Relaxed structures: ScGa2AlN4

In ScGa2AlN4, one Al atom in 4 was replaced by Zn or Sn. All runs used one cell of 32 atoms, in which the atoms and the lattice relaxed.

Zn substituting for Al in ScGa2AlN4 (P3m1), 1 in 4, relaxed in PBE (Quantum ESPRESSO):
{"group": "P3m1", "cell": {"a": 6.545, "c": 10.626}, "sites": [["Al", "3d", 0.0004, 0.5002, 0.2446], ["Ga", "1a", 0, 0, 0.757], ["Ga", "1b", "1/3", "2/3", 0.0046], ["Ga", "3d", 0.0008, 0.5004, 0.7575], ["Ga", "3d", 0.3346, 0.1673, 0.0045], ["N", "1a", 0, 0, 0.4371], ["N", "1a", 0, 0, 0.9452], ["N", "1b", "1/3", "2/3", 0.1919], ["N", "1b", "1/3", "2/3", 0.6961], ["N", "3d", 0.0004, 0.5002, 0.4226], ["N", "3d", 0.0014, 0.5007, 0.944], ["N", "3d", 0.3343, 0.1672, 0.6987], ["N", "3d", 0.351, 0.1755, 0.1882], ["Sc", "1b", "1/3", "2/3", 0.4929], ["Sc", "3d", 0.3351, 0.1675, 0.4956], ["Zn", "1a", 0, 0, 0.2476]]}

Sn substituting for Al in ScGa2AlN4 (P3m1), 1 in 4, spin-polarized, relaxed in PBE (Quantum ESPRESSO):
{"group": "P3m1", "cell": {"a": 6.594, "c": 10.674}, "sites": [["Al", "3d", 0.5, 0.0001, 0.2454], ["Ga", "1a", 0, 0, 0.7579], ["Ga", "1b", "1/3", "2/3", 0.0036], ["Ga", "3d", 0.0021, 0.5011, 0.7567], ["Ga", "3d", 0.3378, 0.1689, 0.998], ["N", "1a", 0, 0, 0.4406], ["N", "1a", 0, 0, 0.9484], ["N", "1b", "1/3", "2/3", 0.1928], ["N", "1b", "1/3", "2/3", 0.6946], ["N", "3d", 0.0026, 0.5013, 0.9438], ["N", "3d", 0.334, 0.167, 0.7016], ["N", "3d", 0.357, 0.1785, 0.1867], ["N", "3d", 0.5005, 0.0009, 0.4223], ["Sc", "1b", "1/3", "2/3", 0.4917], ["Sc", "3d", 0.3409, 0.1704, 0.5011], ["Sn", "1a", 0, 0, 0.2438]]}
